Computed properties of Cd2PbSe2S2 (Fmm2)

Cd2PbSe2S2 was modelled from Cd2SnSe4 (I-42m) by replacing 50% of the Se by S in an ordered pattern, then replacing Sn by Pb.

How was it computed?
The geometry is from r2SCAN (our DFT code, 500 eV cutoff) under symmetry constraints. Single-point runs followed with the hybrid HSE06 (our DFT code) and the hybrid HISS+SOC (our DFT code). Values from PBEsol (our DFT code) follow a separate relaxation.

Computing times, on virtual CPUs of a shared AMD EPYC server
Method | k-points | One run
r2SCAN (our DFT code) | 6×6×6 | 96 s on 1 CPU
PBEsol (our DFT code) | 6×6×6 | 59 s on 1 CPU
LAK (VASP) | 6×6×6 | not given
TASK (GPAW) | 6×6×6 | not given
HSE06 (our DFT code) | 4×4×4 | 92 s on 2 CPUs
HISS+SOC (our DFT code) | 4×4×4 | 4.7 min on 6 CPUs
One run is the wall time to compute the 7-atom cell from scratch, at fixed geometry with those k-points, plus any analysis of its bands, orbitals and charges, which differs between methods.

The formation energy's elemental references include the S8 molecule. HISS is a doubly range-separated hybrid on PBE, with exact exchange only at middle range.

Where are the atoms?
The crystal is orthorhombic (Fmm2). Its primitive cell in POSCAR format:
Cd2PbSe2S2
1.0
-3.005 3.005 5.7171
3.005 -3.005 5.7171
2.9391 2.9391 -5.7171
S Se Cd Pb
2 2 2 1
Direct
0.1354 0.6287 0
0.6287 0.1354 0
0.3892 0.3892 0.5491
0.8402 0.8402 0.4509
0.2539 0.7539 0.5
0.7539 0.2539 0.5
0.9988 0.9988 0

Cd has 2 S at 2.54 and 2 Se at 2.66 Å; Pb has 2 S at 2.53 and 2 Se at 2.64 Å.

What does the calculation predict?
Property | Method and value
Band gap (eV) | r2SCAN gives 0.83, HSE06 gives 1.35, PBEsol gives 0.23, HISS+SOC gives 1.58
Formation energy (eV/atom) | r2SCAN gives −0.493, PBEsol gives −0.334
Volume per atom (Å³) | r2SCAN gives 28.85, PBEsol gives 27.40
Bulk modulus (GPa) | PBEsol gives 24
Harmonic-mean electron mass (m_e) | r2SCAN gives 0.170
Harmonic-mean hole mass (m_e) | r2SCAN gives 0.45

In r2SCAN the gap is direct; the valence edge is mainly Se p and S p; the conduction edge is mainly Se p, S p and Pb s. TASK in the program GPAW disagrees on the harmonic-mean electron mass, giving 0.296 m_e.

What is known of its stability?
At 0 K, r2SCAN finds no imaginary vibration at the zone centre.